Relaxed structures: Mo2S2SeTe

In Mo2S2SeTe, every Mo atom was replaced by Nb, Sn or Re. Each began in the structure of Mo2S2SeTe, and the atoms and the lattice relaxed within its symmetry.

Sn2S2SeTe (P3m1), unstable to distortion according to a learned potential, relaxed in PBE+D3(BJ) (VASP):
{"group": "P3m1", "cell": {"a": 3.777, "c": 12.008}, "sites": [["S", "1c", "2/3", "1/3", 0.589], ["S", "1c", "2/3", "1/3", 0.8785], ["Se", "1a", 0, 0, 0.1057], ["Sn", "1a", 0, 0, 0.7537], ["Sn", "1c", "2/3", "1/3", 0.2411], ["Te", "1a", 0, 0, 0.432]]}
